Computed properties of MgCd5S4Te2 (P3m1)

The starting structure is that of CdS (P6_3mc), with 1/3 of the S replaced by Te and 1/6 of the Cd replaced by Mg in one ordered arrangement.

How was it computed?
VASP relaxed the cell in r2SCAN, with PBE PAW potentials (Mg, S, Cd, Te), a 450 eV cutoff, Gaussian smearing of 0.02 eV. A copy was also relaxed with the hybrid HSE06 (VASP) and PBEsol (VASP).

Computing times, on virtual CPUs of a shared Intel Xeon server
Method | k-points | One run
r2SCAN (VASP) | 7×7×1 | not given
r2SCAN (GPAW) | 7×7×1 | 6.8 min on 2 CPUs
PBEsol (VASP) | 7×7×1 | not given
SCAN (GPAW) | 7×7×1 | 4.8 min on 2 CPUs
PBEsol0 (VASP) | 4×4×1 | not given
HSE06 (VASP) | 4×4×1 | not given
One run is the wall time to compute the 12-atom cell from scratch, at fixed geometry with those k-points, plus any analysis of its bands, orbitals and charges, which differs between methods. Semilocal runs correct the energies, forces and stresses of HSE06 (VASP) for a coarse k-mesh, and a single run's time leaves them out.

Spin-orbit coupling is left out of the properties listed below, though the crystal holds Te. The formation energy's elemental references include the S8 molecule. The HSE06 k-mesh is coarse, which can put its gap about 0.1 eV off.

Where are the atoms?
The crystal is trigonal (P3m1). Its primitive cell in POSCAR format:
MgCd5S4Te2
1.0
4.3098 0 0
-2.1549 3.7324 0
0 0 20.9984
Mg S Cd Te
1 4 5 2
Direct
0 0 0.1905
0 0 0.3067
0 0 0.62
0.6667 0.3333 0.4636
0.6667 0.3333 0.7765
0.6667 0.3333 0.0043
0 0 0.4984
0.6667 0.3333 0.3421
0 0 0.8119
0.6667 0.3333 0.6549
0.6667 0.3333 0.1381
0 0 0.947

What is known of its stability?
At 0 K, PBEsol finds no imaginary vibration at the zone centre.

What does the calculation predict?
Band gap (eV): r2SCAN gives 0.36, HSE06 gives 0.80, PBEsol gives 0.00
Formation energy (eV/atom): r2SCAN gives −0.780, HSE06 gives −0.746, PBEsol gives −0.592
Volume per atom (Å³): r2SCAN gives 28.15, HSE06 gives 28.21, PBEsol gives 27.46
Bulk modulus (GPa): r2SCAN gives 52, PBEsol gives 52

In r2SCAN the gap is direct; the valence edge is mainly Te p; the conduction edge is mainly Cd s and S s. The hybrid PBEsol0 in the program VASP disagrees on the band gap, giving 1.36 eV.